Ni6Al5Sn (Cmmm)

This crystal was derived from Co6Al5Si (Cmmm) by replacing Co by Ni, then replacing Si by Sn.

Structure relaxed by r2SCAN in our DFT code. Relaxed separately: the hybrid HSE06 (our DFT code), PBEsol (our DFT code) and the machine-learned potential MACE-MPA-0.

Computing times, on virtual CPUs of a shared Intel Xeon server
Method | k-points | One run
r2SCAN (our DFT code) | 9×9×6 | 2.6 min on 1 CPU
r2SCAN (VASP) | 9×9×6 | not given
PBEsol (our DFT code) | 9×9×6 | 2.3 min on 1 CPU
r2SCAN+rVV10 (our DFT code) | 9×9×6 | 2.1 min on 1 CPU
HSE06 (our DFT code) | 9×9×6 | 2.3 min on 12 CPUs
MACE-MPA-0 | n/a | under 1 s on 1 CPU
One run is the wall time to compute the 12-atom cell from scratch, at fixed geometry with those k-points, plus any analysis of its bands, orbitals and charges, which differs between methods.

The properties listed below are for a state with no moment on Ni. HSE06 tends to make a metal's bands too wide and its moments too large, so a GGA is often nearer to measurement. The density of states is a broadened average over interpolated bands, and can be 20% or more from the value at the Fermi level itself.

{"space_group": "Cmmm (No. 65)", "abc_angstrom": [4.081, 12.284, 5.912], "angles": [90, 90, 90], "sites": [["Al", "2b", 0, 0.5, 0], ["Al", "4i", 0, 0.1664, 0], ["Al", "4j", 0, 0.1706, 0.5], ["Sn", "2c", 0, 0.5, 0.5], ["Ni", "4k", 0, 0, 0.2331], ["Ni", "8n", 0, 0.3284, 0.2426]]}

At 0 K, PBEsol finds no imaginary vibration at the zone centre.

Property | Method and value
Formation energy (eV/atom) | r2SCAN gives −0.538, HSE06 gives −0.609, PBEsol gives −0.560, MACE-MPA-0 gives −0.523
Volume per atom (Å³) | r2SCAN gives 12.35, HSE06 gives 12.36, PBEsol gives 12.32, MACE-MPA-0 gives 12.62
Bulk modulus (GPa) | PBEsol gives 168, MACE-MPA-0 gives 161
Density of states within 0.4 eV of E_F (states/eV per atom) | r2SCAN gives 0.39, HSE06 gives 0.27, PBEsol gives 0.40
Shear modulus (GPa) | PBEsol gives 65, MACE-MPA-0 gives 48
Debye temperature from elasticity (K) | PBEsol gives 447, MACE-MPA-0 gives 386
Highest phonon at Γ (cm⁻¹) | PBEsol gives 350, MACE-MPA-0 gives 330

It has no band gap in r2SCAN. It has none in HSE06 either.